Ta2Ti2CN (Imm2)

This crystal was built from Ta2Mo2CN (Imm2; itself made from Mo2N by substitution) by replacing Mo by Ti.

The DFT code relaxed the cell in r2SCAN, with the DFT code's soft PAW datasets, plane waves to 500 eV, Gaussian smearing of 0.1 eV. A copy was also relaxed with PBEsol.

Computing times, on virtual CPUs of a shared Intel Xeon server
Method | k-points | One run
r2SCAN | 11×11×11 | 2.9 min on 2 CPUs
PBEsol | 11×11×11 | 3 min on 1 CPU
r2SCAN+SOC | 11×11×11 | 2.4 min on 6 CPUs
HSE06 | 9×9×9 | 2.4 min on 6 CPUs
HSE12s | 9×9×9 | 3.9 min on 6 CPUs
One run is the wall time to compute the 6-atom cell from scratch, at fixed geometry with those k-points, plus any analysis of its bands, orbitals and charges, which differs between methods.

The formation energy's elemental references include diamond-cubic C. The plasma energy is the unscreened one, from the bands' slopes on the Fermi surface, which was sampled on a fine grid of its own, and not on the k-mesh. It is not the plasmon's energy, which is shifted by transitions between bands. Among metals that have been measured, Drude fits to optical data mostly come within 10% of such values for simple and noble metals. They are up to about 40% lower for transition metals and their compounds, and lower still for strongly correlated ones. The mean over directions is a root mean square. Spin-orbit coupling can matter with Ta: in tests on metals with 5d elements, it lowered the plasma energy by 5% typically and 17% at most. The resistivity is only the part that phonons cause in a perfect, ordered crystal, by the Boltzmann equation with harmonic phonons and no thermal expansion. In tests, half of 74 compounds measured 1.1 to 2 times r2SCAN's value, or 1.2 to 2.1 times PBEsol's, in part from their defects. A quarter measured more, carbides often several times as much, and a few about a third less than was computed. Spin-orbit coupling is left out, and can matter with Ta: in tests with Ta, W, Re, Ir and Pt, leaving it out put the resistivity 4 to 36% low. The mean over directions is the inverse of the mean conductivity, and is near a polycrystal's value.

The crystal is orthorhombic (Imm2). Its primitive cell in POSCAR format:
Ta2Ti2CN
1.0
-2.1267 2.1451 4.4021
2.1267 -2.1451 4.4021
2.1267 2.1451 -4.4021
C N Ti Ta
1 1 2 2
Direct
0.7523 0.2523 0.5
0.502 0.502 0
0.9869 0.4869 0.5
0.7343 0.7343 0
0.5121 0.0121 0.5
0.2624 0.2624 0

At 0 K, PBEsol finds no imaginary vibration in a supercell of 384 atoms.

Method | Formation energy (eV/atom) | Volume per atom (Å³) | Resistivity from phonons at 300 K (mean over directions), in μΩ cm | Drude plasma energy (mean over directions), in eV
r2SCAN | −0.920 | 13.39 | n/a | 3.22
PBEsol | −0.904 | 13.16 | 51.7 | 3.20

It has no band gap in r2SCAN, and the states at the Fermi level are mainly Ti d and Ta d. It has none in HSE06 or HSE12s either.